Relaxed structures: AgAlSe2

In AgAlSe2, one Al atom in 8 was replaced by Li or P. All runs used one cell of 32 atoms, in which the atoms and the lattice relaxed.

AgAlSe2 (I-42d), relaxed in optPBE-vdW (VASP):
{"group": "I-42d", "cell": {"a": 6.081, "c": 11.056}, "sites": [["Ag", "4a", 0, 0, 0], ["Al", "4b", 0, 0, 0.5], ["Se", "8d", 0.2125, 0.75, 0.625]]}

Li substituting for Al in AgAlSe2 (I-42d), 1 in 8, spin-polarized, relaxed in r2SCAN (VASP):
{"group": "I-4", "cell": {"a": 8.415, "c": 22.227}, "sites": [["Ag", "4e", 0, 0, 0.2565], ["Ag", "4f", 0, 0.5, 0.5067], ["Ag", "8g", 0.2467, 0.7519, 0.3746], ["Al", "2a", 0, 0, 0], ["Al", "2b", 0, 0, 0.5], ["Al", "2c", 0, 0.5, 0.25], ["Al", "8g", 0.242, 0.248, 0.3753], ["Li", "2d", 0, 0.5, 0.75], ["Se", "8g", 0.0147, 0.2386, 0.4409], ["Se", "8g", 0.0181, 0.737, 0.6837], ["Se", "8g", 0.0183, 0.7335, 0.1879], ["Se", "8g", 0.0199, 0.2278, 0.9356]]}

Li substituting for Al in AgAlSe2 (I-42d), 1 in 8, spin-polarized, relaxed in PBEsol (VASP) (doubtful):
{"group": "I-4", "cell": {"a": 8.286, "c": 22.424}, "sites": [["Ag", "4e", 0, 0, 0.2563], ["Ag", "4f", 0, 0.5, 0.5069], ["Ag", "8g", 0.2441, 0.7499, 0.3755], ["Al", "2a", 0, 0, 0], ["Al", "2b", 0, 0, 0.5], ["Al", "2c", 0, 0.5, 0.25], ["Al", "8g", 0.2429, 0.2467, 0.3744], ["Li", "2d", 0, 0.5, 0.75], ["Se", "8g", 0.0119, 0.7378, 0.6842], ["Se", "8g", 0.0137, 0.2426, 0.4409], ["Se", "8g", 0.0147, 0.7382, 0.1884], ["Se", "8g", 0.0157, 0.2311, 0.9351]]}

Li substituting for Al in AgAlSe2 (I-42d), 1 in 8, spin-polarized, relaxed in optPBE-vdW (VASP):
{"group": "I-4", "cell": {"a": 8.532, "c": 22.474}, "sites": [["Ag", "4e", 0, 0, 0.2571], ["Ag", "4f", 0, 0.5, 0.507], ["Ag", "8g", 0.2462, 0.7535, 0.3743], ["Al", "2a", 0, 0, 0], ["Al", "2b", 0, 0, 0.5], ["Al", "2c", 0, 0.5, 0.25], ["Al", "8g", 0.2418, 0.2482, 0.3751], ["Li", "2d", 0, 0.5, 0.75], ["Se", "8g", 0.0148, 0.2386, 0.4409], ["Se", "8g", 0.0176, 0.7336, 0.1879], ["Se", "8g", 0.0194, 0.7349, 0.6843], ["Se", "8g", 0.0199, 0.2276, 0.9354]]}

P substituting for Al in AgAlSe2 (I-42d), 1 in 8, relaxed in r2SCAN (VASP):
{"group": "I-4", "cell": {"a": 8.499, "c": 21.984}, "sites": [["Ag", "4e", 0, 0, 0.2493], ["Ag", "4f", 0, 0.5, 0.5028], ["Ag", "8g", 0.246, 0.2489, 0.1244], ["Al", "2a", 0, 0, 0], ["Al", "2b", 0, 0, 0.5], ["Al", "2c", 0, 0.5, 0.25], ["Al", "8g", 0.2448, 0.2504, 0.3763], ["P", "2d", 0, 0.5, 0.75], ["Se", "8g", 0.0155, 0.2338, 0.4393], ["Se", "8g", 0.017, 0.7412, 0.6843], ["Se", "8g", 0.0209, 0.7304, 0.1875], ["Se", "8g", 0.0212, 0.2295, 0.937]]}

P substituting for Al in AgAlSe2 (I-42d), 1 in 8, relaxed in PBEsol (VASP):
{"group": "I-4", "cell": {"a": 8.371, "c": 22.178}, "sites": [["Ag", "4e", 0, 0, 0.2499], ["Ag", "4f", 0, 0.5, 0.5024], ["Ag", "8g", 0.2454, 0.2492, 0.1247], ["Al", "2a", 0, 0, 0], ["Al", "2b", 0, 0, 0.5], ["Al", "2c", 0, 0.5, 0.25], ["Al", "8g", 0.2452, 0.2498, 0.3762], ["P", "2d", 0, 0.5, 0.75], ["Se", "8g", 0.0118, 0.2374, 0.439], ["Se", "8g", 0.0128, 0.7429, 0.6847], ["Se", "8g", 0.0169, 0.2335, 0.937], ["Se", "8g", 0.0176, 0.7347, 0.1877]]}

P substituting for Al in AgAlSe2 (I-42d), 1 in 8, relaxed in optPBE-vdW (VASP):
{"group": "I-4", "cell": {"a": 8.616, "c": 22.262}, "sites": [["Ag", "4e", 0, 0, 0.2496], ["Ag", "4f", 0, 0.5, 0.5027], ["Ag", "8g", 0.2452, 0.2486, 0.1246], ["Al", "2a", 0, 0, 0], ["Al", "2b", 0, 0, 0.5], ["Al", "2c", 0, 0.5, 0.25], ["Al", "8g", 0.2447, 0.2503, 0.3764], ["P", "2d", 0, 0.5, 0.75], ["Se", "8g", 0.0151, 0.2338, 0.4392], ["Se", "8g", 0.0168, 0.7409, 0.6841], ["Se", "8g", 0.0213, 0.2296, 0.937], ["Se", "8g", 0.0213, 0.7306, 0.1876]]}
